Relaxed structures: AlP

Biaxial strain was applied to AlP in the (100) plane. Positive strain is tensile. The atoms and the rest of the lattice relaxed, so that the only stress is the imposed one.

AlP (P42/mnm), relaxed in SG4 (VASP):
{"group": "P4_2/mnm", "cell": {"a": 6.614, "c": 3.887}, "sites": [["Al", "4f", 0.1721, 0.1721, 0], ["P", "4g", 0.1874, 0.8126, 0]]}

AlP (P42/mnm), relaxed in r2SCAN+D3(BJ)-ATM (our DFT code):
{"group": "P4_2/mnm", "cell": {"a": 6.615, "c": 3.89}, "sites": [["Al", "4f", 0.172, 0.172, 0], ["P", "4g", 0.1876, 0.8124, 0]]}

AlP (P42/mnm), -3% biaxial strain in the (100) plane, relaxed in r2SCAN (our DFT code):
{"group": "Pnnm", "cell": {"a": 6.443, "b": 6.829, "c": 3.782}, "sites": [["Al", "4g", 0.1563, 0.1857, 0], ["P", "4g", 0.211, 0.8402, 0]]}

AlP (P42/mnm), -3% biaxial strain in the (100) plane, relaxed in PBEsol (VASP):
{"group": "Pnnm", "cell": {"a": 6.437, "b": 6.822, "c": 3.778}, "sites": [["Al", "4g", 0.1515, 0.1901, 0], ["P", "4g", 0.2156, 0.8459, 0]]}

AlP (P42/mnm), -3% biaxial strain in the (100) plane, relaxed in SG4 (VASP):
{"group": "Pnnm", "cell": {"a": 6.415, "b": 6.79, "c": 3.771}, "sites": [["Al", "4g", 0.1462, 0.1941, 0], ["P", "4g", 0.2208, 0.8509, 0]]}

AlP (P42/mnm), -3% biaxial strain in the (100) plane, relaxed in LDA (our DFT code):
{"group": "Pnnm", "cell": {"a": 6.391, "b": 6.769, "c": 3.753}, "sites": [["Al", "4g", 0.1499, 0.1916, 0], ["P", "4g", 0.2172, 0.8475, 0]]}

AlP (P42/mnm), -3% biaxial strain in the (100) plane, relaxed in r2SCAN+D3(BJ)-ATM (our DFT code):
{"group": "Pnnm", "cell": {"a": 6.416, "b": 6.801, "c": 3.774}, "sites": [["Al", "4g", 0.1529, 0.1883, 0], ["P", "4g", 0.2147, 0.8435, 0]]}

AlP (P42/mnm), -1.5% biaxial strain in the (100) plane, relaxed in r2SCAN (our DFT code):
{"group": "Pnnm", "cell": {"a": 6.542, "b": 6.748, "c": 3.84}, "sites": [["Al", "4g", 0.1646, 0.1789, 0], ["P", "4g", 0.1991, 0.8268, 0]]}

AlP (P42/mnm), -1.5% biaxial strain in the (100) plane, relaxed in PBEsol (VASP):
{"group": "Pnnm", "cell": {"a": 6.537, "b": 6.748, "c": 3.837}, "sites": [["Al", "4g", 0.1621, 0.1817, 0], ["P", "4g", 0.2019, 0.8303, 0]]}

AlP (P42/mnm), -1.5% biaxial strain in the (100) plane, relaxed in SG4 (VASP):
{"group": "Pnnm", "cell": {"a": 6.515, "b": 6.73, "c": 3.829}, "sites": [["Al", "4g", 0.159, 0.184, 0], ["P", "4g", 0.2055, 0.8334, 0]]}

AlP (P42/mnm), -1.5% biaxial strain in the (100) plane, relaxed in LDA (our DFT code):
{"group": "Pnnm", "cell": {"a": 6.49, "b": 6.7, "c": 3.811}, "sites": [["Al", "4g", 0.1609, 0.1829, 0], ["P", "4g", 0.2032, 0.8317, 0]]}

AlP (P42/mnm), -1.5% biaxial strain in the (100) plane, relaxed in r2SCAN+D3(BJ)-ATM (our DFT code):
{"group": "Pnnm", "cell": {"a": 6.516, "b": 6.724, "c": 3.832}, "sites": [["Al", "4g", 0.1621, 0.181, 0], ["P", "4g", 0.2022, 0.8293, 0]]}

AlP (P42/mnm), +1.5% biaxial strain in the (100) plane, relaxed in SG4 (VASP):
{"group": "Pnnm", "cell": {"a": 6.412, "b": 6.713, "c": 3.946}, "sites": [["Al", "4g", 0.1569, 0.1864, 0], ["P", "4g", 0.2139, 0.8351, 0]]}

AlP (P42/mnm), +1.5% biaxial strain in the (100) plane, relaxed in LDA (our DFT code):
{"group": "Pnnm", "cell": {"a": 6.45, "b": 6.688, "c": 3.928}, "sites": [["Al", "4g", 0.1647, 0.1802, 0], ["P", "4g", 0.2032, 0.8262, 0]]}

AlP (P42/mnm), +1.5% biaxial strain in the (100) plane, relaxed in r2SCAN+D3(BJ)-ATM (our DFT code):
{"group": "Pnnm", "cell": {"a": 6.493, "b": 6.714, "c": 3.949}, "sites": [["Al", "4g", 0.1658, 0.1784, 0], ["P", "4g", 0.2014, 0.8236, 0]]}

AlP (P42/mnm), +3% biaxial strain in the (100) plane, relaxed in r2SCAN (our DFT code):
{"group": "Pnnm", "cell": {"a": 6.442, "b": 6.841, "c": 4.015}, "sites": [["Al", "4g", 0.1665, 0.1782, 0], ["P", "4g", 0.2051, 0.8262, 0]]}

AlP (P42/mnm), +3% biaxial strain in the (100) plane, relaxed in PBEsol (VASP):
{"group": "Pnnm", "cell": {"a": 6.391, "b": 6.835, "c": 4.012}, "sites": [["Al", "4g", 0.1637, 0.1812, 0], ["P", "4g", 0.2104, 0.8306, 0]]}

AlP (P42/mnm), +3% biaxial strain in the (100) plane, relaxed in SG4 (VASP):
{"group": "Pnnm", "cell": {"a": 6.308, "b": 6.812, "c": 4.004}, "sites": [["Al", "4g", 0.1574, 0.1862, 0], ["P", "4g", 0.2199, 0.8381, 0]]}

AlP (P42/mnm), +3% biaxial strain in the (100) plane, relaxed in LDA (our DFT code):
{"group": "Pnnm", "cell": {"a": 6.34, "b": 6.787, "c": 3.986}, "sites": [["Al", "4g", 0.1629, 0.182, 0], ["P", "4g", 0.2115, 0.8317, 0]]}

AlP (P42/mnm), +3% biaxial strain in the (100) plane, relaxed in r2SCAN+D3(BJ)-ATM (our DFT code):
{"group": "Pnnm", "cell": {"a": 6.398, "b": 6.813, "c": 4.007}, "sites": [["Al", "4g", 0.1645, 0.1799, 0], ["P", "4g", 0.2085, 0.8284, 0]]}

AlP (P42/mnm), +3% biaxial strain in the (100) plane, other dimensions held, relaxed in r2SCAN (our DFT code):
{"group": "Pnnm", "cell": {"a": 6.642, "b": 6.841, "c": 4.015}, "sites": [["Al", "4g", 0.1708, 0.1743, 0], ["P", "4g", 0.1933, 0.8188, 0]]}

AlP (P42/mnm), +3% biaxial strain in the (100) plane, other dimensions held, relaxed in PBEsol (VASP):
{"group": "Pnnm", "cell": {"a": 6.636, "b": 6.835, "c": 4.012}, "sites": [["Al", "4g", 0.1708, 0.1748, 0], ["P", "4g", 0.1935, 0.8194, 0]]}

AlP (P42/mnm), +3% biaxial strain in the (100) plane, other dimensions held, relaxed in SG4 (VASP):
{"group": "Pnnm", "cell": {"a": 6.614, "b": 6.812, "c": 4.004}, "sites": [["Al", "4g", 0.1699, 0.1752, 0], ["P", "4g", 0.1948, 0.8199, 0]]}

AlP (P42/mnm), +3% biaxial strain in the (100) plane, other dimensions held, relaxed in LDA (our DFT code):
{"group": "Pnnm", "cell": {"a": 6.589, "b": 6.787, "c": 3.986}, "sites": [["Al", "4g", 0.171, 0.1749, 0], ["P", "4g", 0.1935, 0.8193, 0]]}

AlP (P42/mnm), +3% biaxial strain in the (100) plane, other dimensions held, relaxed in r2SCAN+D3(BJ)-ATM (our DFT code):
{"group": "Pnnm", "cell": {"a": 6.615, "b": 6.813, "c": 4.007}, "sites": [["Al", "4g", 0.1704, 0.1746, 0], ["P", "4g", 0.1942, 0.8189, 0]]}
